Na2TlPBr6 (R-3)

Na2TlPBr6 was built from Li2TlSbBr6 (R-3) by replacing Sb by P, then replacing Li by Na.

How was it computed?
Our DFT code relaxed the cell in r2SCAN, with our DFT code's soft PAW datasets, plane waves to 500 eV, Gaussian smearing of 0.02 eV. That geometry also served for the hybrid HSE06 (our DFT code). A copy was also relaxed with PBEsol (our DFT code).

Computing times, on virtual CPUs of a shared AMD EPYC server
Method | k-points | One run
r2SCAN (our DFT code) | 5×5×5 | 55 s on 1 CPU
PBEsol (our DFT code) | 5×5×5 | 24 s on 1 CPU
rSCAN (GPAW) | 5×5×5 | not given
HSE06 (our DFT code) | 3×3×3 | 44 s on 1 CPU
DD-RSH-CAM (our DFT code) | 3×3×3 | 77 s on 1 CPU
One run is the wall time to compute the 10-atom cell from scratch, at fixed geometry with those k-points, plus any analysis of its bands, orbitals and charges, which differs between methods. One run of DD-RSH-CAM (our DFT code) leaves out the run for its permittivity.

Spin-orbit coupling is left out of the properties listed below, though the crystal holds Tl. The formation energy's elemental references include the Br2 molecule and orthorhombic P.

What does the calculation predict?
Band gap (eV): r2SCAN gives 2.22, HSE06 gives 2.62, PBEsol gives 1.78
Formation energy (eV/atom): r2SCAN gives −1.105, PBEsol gives −1.008
Volume per atom (Å³): r2SCAN gives 33.10, PBEsol gives 32.09
Bulk modulus (GPa): PBEsol gives 14

In r2SCAN the gap is nearly direct; the valence edge is mainly Br p; the conduction edge is mainly P p, Tl p and Br p. The hybrid DD-RSH-CAM in our DFT code disagrees on the band gap, giving 3.39 eV.

What is known of its stability?
At 0 K, r2SCAN finds a vibration that is very soft or unstable, though PBEsol finds no imaginary vibration at the zone centre.

Where are the atoms?
The crystal is trigonal (R-3). Its primitive cell in POSCAR format:
Na2TlPBr6
1.0
3.5545 6.1566 0
-3.5545 6.1566 0
0 -4.1044 7.5629
Na Br P Tl
2 6 1 1
Direct
0.8239 0.8239 0.4718
0.1761 0.1761 0.5282
0.8546 0.2628 0.7015
0.1454 0.7372 0.2985
0.2628 0.5841 0.7015
0.7372 0.4159 0.2985
0.5841 0.8546 0.7015
0.4159 0.1454 0.2985
0.5 0.5 0.5
0 0 0